ZrAu7 (Fm-3m)

This crystal was built from TiIr7 (Fm-3m) by replacing Ti by Zr, then replacing Ir by Au.

Method
The geometry is from r2SCAN (VASP, 450 eV cutoff) under symmetry constraints. Values from the hybrid HSE06 (VASP), PBEsol (VASP) and the machine-learned potential PET-OMat-S follow a separate relaxation.

Computing times, on virtual CPUs of a shared Intel Xeon server
Method | k-points | One run
r2SCAN (VASP) | 8×8×8 | not given
r2SCAN (GPAW) | 8×8×8 | 2.7 min on 8 CPUs
PBEsol (VASP) | 8×8×8 | not given
LAK (VASP) | 8×8×8 | not given
OFR2 (VASP) | 8×8×8 | not given
HSE06 (VASP) | 6×6×6 | not given
PET-OMat-S | n/a | under 1 s on 1 CPU
One run is the wall time to compute the 8-atom cell from scratch, at fixed geometry with those k-points, plus any analysis of its bands, orbitals and charges, which differs between methods. HSE06 (VASP) takes its exact exchange from every second k-point along each axis.

HSE06 tends to make a metal's bands too wide and its moments too large, so a GGA is often nearer to measurement. The density of states is a broadened average over interpolated bands, and can be 20% or more from the value at the Fermi level itself.

Structure
The crystal is cubic (Fm-3m). Its primitive cell in POSCAR format:
ZrAu7
1.0
2.9489 4.1704 -2.9489
2.9489 4.1704 2.9489
5.8978 0 0
Zr Au
1 7
Direct
0 0 0
0.5 0.5 0.5
0.5 0 0
0.5 0 0.5
0 0.5 0.5
0 0.5 0
0.5 0.5 0
0 0 0.5

Stability
At 0 K, PBEsol finds no imaginary vibration at the zone centre.

Properties
Formation energy (eV/atom): r2SCAN gives −0.084, HSE06 gives −0.059, PBEsol gives −0.096, PET-OMat-S gives −0.106
Volume per atom (Å³): r2SCAN gives 18.13, HSE06 gives 18.10, PBEsol gives 17.57, PET-OMat-S gives 18.35
Bulk modulus (GPa): r2SCAN gives 149, PBEsol gives 165, PET-OMat-S gives 149
Density of states at E_F (states/eV per atom): r2SCAN gives 0.76, HSE06 gives 0.48, PBEsol gives 0.77
Shear modulus (GPa): r2SCAN gives 21, PBEsol gives 28, PET-OMat-S gives 23
Debye temperature from elasticity (K): r2SCAN gives 144, PBEsol gives 165, PET-OMat-S gives 150

It has no band gap in r2SCAN, and the states at the Fermi level are mainly Zr d and Au d. It has none in HSE06 either. Local-orbital LDA in the program SIESTA disagrees on the shear modulus, giving 45 GPa. LAK in the program VASP disagrees on the volume per atom, giving 19.64 Å³.